Relaxed structures: Mg2La

In Mg2La, every Mg atom was replaced by Al, Ca or Pt. Each began in the structure of Mg2La, and the atoms and the lattice relaxed within its symmetry.

Mg2La (Fd-3m), relaxed in MS2 (VASP):
{"group": "Fd-3m", "origin": 2, "cell": {"a": 8.728}, "sites": [["La", "8b", 0.125, 0.125, 0.625], ["Mg", "16c", 0, 0, 0]]}

Ca2La (Fd-3m), unstable to distortion according to a learned potential, relaxed in PBEsol (VASP):
{"group": "Fd-3m", "origin": 2, "cell": {"a": 9.925}, "sites": [["Ca", "16c", 0, 0, 0], ["La", "8b", 0.125, 0.125, 0.625]]}

Ca2La (Fd-3m), unstable to distortion according to a learned potential, relaxed in MS2 (VASP):
{"group": "Fd-3m", "origin": 2, "cell": {"a": 10.145}, "sites": [["Ca", "16c", 0, 0, 0], ["La", "8b", 0.125, 0.125, 0.625]]}

Pt2La (Fd-3m), held on the lattice of Mg2La, relaxed in r2SCAN (VASP):
{"group": "Fd-3m", "origin": 2, "cell": {"a": 8.783}, "sites": [["La", "8b", 0.125, 0.125, 0.625], ["Pt", "16c", 0, 0, 0]]}
